Relaxed structures: CuAgHgSnS4

Biaxial strain was applied to CuAgHgSnS4 in the (001) plane. Positive strain is tensile. The atoms and the rest of the lattice relaxed, so that the only stress is the imposed one.

CuAgHgSnS4 (I-4), relaxed in BEEF-vdW (VASP):
{"group": "I-4", "cell": {"a": 5.852, "c": 11.344}, "sites": [["Ag", "2d", 0, 0.5, 0.75], ["Cu", "2c", 0, 0.5, 0.25], ["Hg", "2a", 0, 0, 0], ["S", "8g", 0.2179, 0.7444, 0.3679], ["Sn", "2b", 0, 0, 0.5]]}

CuAgHgSnS4 (I-4), +0.75% biaxial strain in the (001) plane, relaxed in r2SCAN (our DFT code):
{"group": "I-4", "cell": {"a": 5.78, "c": 11.022}, "sites": [["Ag", "2d", 0, 0.5, 0.75], ["Cu", "2c", 0, 0.5, 0.25], ["Hg", "2a", 0, 0, 0], ["S", "8g", 0.2195, 0.7428, 0.3673], ["Sn", "2b", 0, 0, 0.5]]}

CuAgHgSnS4 (I-4), +0.75% biaxial strain in the (001) plane, relaxed in PBEsol (our DFT code):
{"group": "I-4", "cell": {"a": 5.721, "c": 10.935}, "sites": [["Ag", "2d", 0, 0.5, 0.75], ["Cu", "2c", 0, 0.5, 0.25], ["Hg", "2a", 0, 0, 0], ["S", "8g", 0.2235, 0.7415, 0.365], ["Sn", "2b", 0, 0, 0.5]]}

CuAgHgSnS4 (I-4), +0.75% biaxial strain in the (001) plane, relaxed in HSE06 (VASP):
{"group": "I-4", "cell": {"a": 5.768, "c": 11.174}, "sites": [["Ag", "2d", 0, 0.5, 0.75], ["Cu", "2c", 0, 0.5, 0.25], ["Hg", "2a", 0, 0, 0], ["S", "8g", 0.2207, 0.7458, 0.3706], ["Sn", "2b", 0, 0, 0.5]]}

CuAgHgSnS4 (I-4), +1.5% biaxial strain in the (001) plane, relaxed in r2SCAN (our DFT code):
{"group": "I-4", "cell": {"a": 5.823, "c": 10.896}, "sites": [["Ag", "2d", 0, 0.5, 0.75], ["Cu", "2c", 0, 0.5, 0.25], ["Hg", "2a", 0, 0, 0], ["S", "8g", 0.2193, 0.7429, 0.3671], ["Sn", "2b", 0, 0, 0.5]]}

CuAgHgSnS4 (I-4), +1.5% biaxial strain in the (001) plane, relaxed in PBEsol (our DFT code):
{"group": "I-4", "cell": {"a": 5.764, "c": 10.811}, "sites": [["Ag", "2d", 0, 0.5, 0.75], ["Cu", "2c", 0, 0.5, 0.25], ["Hg", "2a", 0, 0, 0], ["S", "8g", 0.2234, 0.7417, 0.3647], ["Sn", "2b", 0, 0, 0.5]]}

CuAgHgSnS4 (I-4), +1.5% biaxial strain in the (001) plane, relaxed in HSE06 (VASP):
{"group": "I-4", "cell": {"a": 5.811, "c": 11.053}, "sites": [["Ag", "2d", 0, 0.5, 0.75], ["Cu", "2c", 0, 0.5, 0.25], ["Hg", "2a", 0, 0, 0], ["S", "8g", 0.2205, 0.746, 0.3704], ["Sn", "2b", 0, 0, 0.5]]}

CuAgHgSnS4 (I-4), +2.25% biaxial strain in the (001) plane, relaxed in r2SCAN (our DFT code):
{"group": "I-4", "cell": {"a": 5.866, "c": 10.77}, "sites": [["Ag", "2d", 0, 0.5, 0.75], ["Cu", "2c", 0, 0.5, 0.25], ["Hg", "2a", 0, 0, 0], ["S", "8g", 0.2191, 0.7431, 0.3668], ["Sn", "2b", 0, 0, 0.5]]}

CuAgHgSnS4 (I-4), +2.25% biaxial strain in the (001) plane, relaxed in PBEsol (our DFT code):
{"group": "I-4", "cell": {"a": 5.807, "c": 10.685}, "sites": [["Ag", "2d", 0, 0.5, 0.75], ["Cu", "2c", 0, 0.5, 0.25], ["Hg", "2a", 0, 0, 0], ["S", "8g", 0.2232, 0.7419, 0.3644], ["Sn", "2b", 0, 0, 0.5]]}

CuAgHgSnS4 (I-4), +2.25% biaxial strain in the (001) plane, relaxed in BEEF-vdW (VASP):
{"group": "I-4", "cell": {"a": 5.984, "c": 10.974}, "sites": [["Ag", "2d", 0, 0.5, 0.75], ["Cu", "2c", 0, 0.5, 0.25], ["Hg", "2a", 0, 0, 0], ["S", "8g", 0.217, 0.7451, 0.367], ["Sn", "2b", 0, 0, 0.5]]}

CuAgHgSnS4 (I-4), +2.25% biaxial strain in the (001) plane, relaxed in HSE06 (VASP):
{"group": "I-4", "cell": {"a": 5.854, "c": 10.933}, "sites": [["Ag", "2d", 0, 0.5, 0.75], ["Cu", "2c", 0, 0.5, 0.25], ["Hg", "2a", 0, 0, 0], ["S", "8g", 0.2202, 0.7463, 0.3702], ["Sn", "2b", 0, 0, 0.5]]}

CuAgHgSnS4 (I-4), +2.25% biaxial strain in the (001) plane, relaxed in LDA (CP2K):
{"group": "I-4", "cell": {"a": 5.752, "c": 10.606}, "sites": [["Ag", "2d", 0, 0.5, 0.75], ["Cu", "2c", 0, 0.5, 0.25], ["Hg", "2a", 0, 0, 0], ["S", "8g", 0.2226, 0.7428, 0.3644], ["Sn", "2b", 0, 0, 0.5]]}

CuAgHgSnS4 (I-4), +2.25% biaxial strain in the (001) plane, other dimensions held, relaxed in r2SCAN (our DFT code):
{"group": "I-4", "cell": {"a": 5.866, "c": 11.146}, "sites": [["Ag", "2d", 0, 0.5, 0.75], ["Cu", "2c", 0, 0.5, 0.25], ["Hg", "2a", 0, 0, 0], ["S", "8g", 0.2181, 0.7434, 0.368], ["Sn", "2b", 0, 0, 0.5]]}

CuAgHgSnS4 (I-4), +2.25% biaxial strain in the (001) plane, other dimensions held, relaxed in PBEsol (our DFT code):
{"group": "I-4", "cell": {"a": 5.807, "c": 11.06}, "sites": [["Ag", "2d", 0, 0.5, 0.75], ["Cu", "2c", 0, 0.5, 0.25], ["Hg", "2a", 0, 0, 0], ["S", "8g", 0.2223, 0.742, 0.3655], ["Sn", "2b", 0, 0, 0.5]]}

CuAgHgSnS4 (I-4), +2.25% biaxial strain in the (001) plane, other dimensions held, relaxed in HSE06 (VASP):
{"group": "I-4", "cell": {"a": 5.854, "c": 11.293}, "sites": [["Ag", "2d", 0, 0.5, 0.75], ["Cu", "2c", 0, 0.5, 0.25], ["Hg", "2a", 0, 0, 0], ["S", "8g", 0.2196, 0.7467, 0.3718], ["Sn", "2b", 0, 0, 0.5]]}
